Relaxed structures: MgTa2O6

In MgTa2O6, every O atom was replaced by S or Se. Each began in the structure of MgTa2O6, and the atoms and the lattice relaxed within its symmetry.

MgTa2O6 (Imm2), relaxed in r2SCAN-L (VASP):
{"group": "Imm2", "cell": {"a": 5.609, "b": 7.498, "c": 5.189}, "sites": [["Mg", "2a", 0, 0, 0.9935], ["O", "2a", 0, 0, 0.3815], ["O", "2b", 0, 0.5, 0.648], ["O", "8e", 0.2268, 0.183, 0.8179], ["Ta", "4d", 0, 0.2548, 0.531]]}

MgTa2O6 (Imm2), relaxed in PBE0 (our DFT code):
{"group": "Imm2", "cell": {"a": 5.582, "b": 7.483, "c": 5.189}, "sites": [["Mg", "2a", 0, 0, 0.9952], ["O", "2a", 0, 0, 0.3853], ["O", "2b", 0, 0.5, 0.6424], ["O", "8e", 0.2272, 0.1853, 0.818], ["Ta", "4d", 0, 0.2549, 0.5309]]}

MgTa2O6 (Imm2), relaxed in HSE06 (our DFT code):
{"group": "Imm2", "cell": {"a": 5.582, "b": 7.482, "c": 5.188}, "sites": [["Mg", "2a", 0, 0, 0.9952], ["O", "2a", 0, 0, 0.3853], ["O", "2b", 0, 0.5, 0.6421], ["O", "8e", 0.2271, 0.1854, 0.8181], ["Ta", "4d", 0, 0.2549, 0.531]]}

MgTa2O6 (Imm2), relaxed in WC (SIESTA):
{"group": "Imm2", "cell": {"a": 5.579, "b": 7.486, "c": 5.214}, "sites": [["Mg", "2a", 0, 0, 0.9987], ["O", "2a", 0, 0, 0.3885], ["O", "2b", 0, 0.5, 0.6446], ["O", "8e", 0.2289, 0.185, 0.8154], ["Ta", "4d", 0, 0.2543, 0.5318]]}

MgTa2S6 (Imm2), unstable to distortion according to a learned potential, relaxed in PBEsol (our DFT code):
{"group": "Imm2", "cell": {"a": 6.777, "b": 8.997, "c": 6.262}, "sites": [["Mg", "2a", 0, 0, 0.9993], ["S", "2a", 0, 0, 0.3903], ["S", "2b", 0, 0.5, 0.6799], ["S", "8e", 0.2388, 0.1726, 0.806], ["Ta", "4d", 0, 0.2587, 0.5316]]}

MgTa2S6 (Imm2), unstable to distortion according to a learned potential, relaxed in HSE06 (our DFT code):
{"group": "Imm2", "cell": {"a": 6.807, "b": 9.055, "c": 6.314}, "sites": [["Mg", "2a", 0, 0, 0], ["S", "2a", 0, 0, 0.3898], ["S", "2b", 0, 0.5, 0.6773], ["S", "8e", 0.2361, 0.1749, 0.8094], ["Ta", "4d", 0, 0.2608, 0.526]]}

MgTa2Se6 (Imm2), unstable to distortion according to a learned potential, relaxed in PBEsol (our DFT code):
{"group": "Imm2", "cell": {"a": 7.111, "b": 9.407, "c": 6.538}, "sites": [["Mg", "2a", 0, 0, 0.9966], ["Se", "2a", 0, 0, 0.3875], ["Se", "2b", 0, 0.5, 0.6907], ["Se", "8e", 0.2433, 0.1698, 0.8017], ["Ta", "4d", 0, 0.2577, 0.5377]]}

MgTa2Se6 (Imm2), unstable to distortion according to a learned potential, relaxed in r2SCAN-L (VASP):
{"group": "Imm2", "cell": {"a": 7.2, "b": 9.527, "c": 6.596}, "sites": [["Mg", "2a", 0, 0, 0.9964], ["Se", "2a", 0, 0, 0.3846], ["Se", "2b", 0, 0.5, 0.6887], ["Se", "8e", 0.2372, 0.1721, 0.8075], ["Ta", "4d", 0, 0.2606, 0.5285]]}

MgTa2Se6 (Imm2), unstable to distortion according to a learned potential, relaxed in PBE0 (our DFT code):
{"group": "Imm2", "cell": {"a": 7.151, "b": 9.497, "c": 6.621}, "sites": [["Mg", "2a", 0, 0, 0.0019], ["Se", "2a", 0, 0, 0.3898], ["Se", "2b", 0, 0.5, 0.6838], ["Se", "8e", 0.2368, 0.1729, 0.8079], ["Ta", "4d", 0, 0.2618, 0.5248]]}

MgTa2Se6 (Imm2), unstable to distortion according to a learned potential, relaxed in HSE06 (our DFT code):
{"group": "Imm2", "cell": {"a": 7.152, "b": 9.496, "c": 6.616}, "sites": [["Mg", "2a", 0, 0, 0.0011], ["Se", "2a", 0, 0, 0.3894], ["Se", "2b", 0, 0.5, 0.683], ["Se", "8e", 0.237, 0.1728, 0.8078], ["Ta", "4d", 0, 0.2612, 0.5261]]}

MgTa2Se6 (Imm2), unstable to distortion according to a learned potential, relaxed in WC (SIESTA):
{"group": "Imm2", "cell": {"a": 7.108, "b": 9.427, "c": 6.587}, "sites": [["Mg", "2a", 0, 0, 0], ["Se", "2a", 0, 0, 0.3903], ["Se", "2b", 0, 0.5, 0.695], ["Se", "8e", 0.2443, 0.1701, 0.7999], ["Ta", "4d", 0, 0.2588, 0.5359]]}
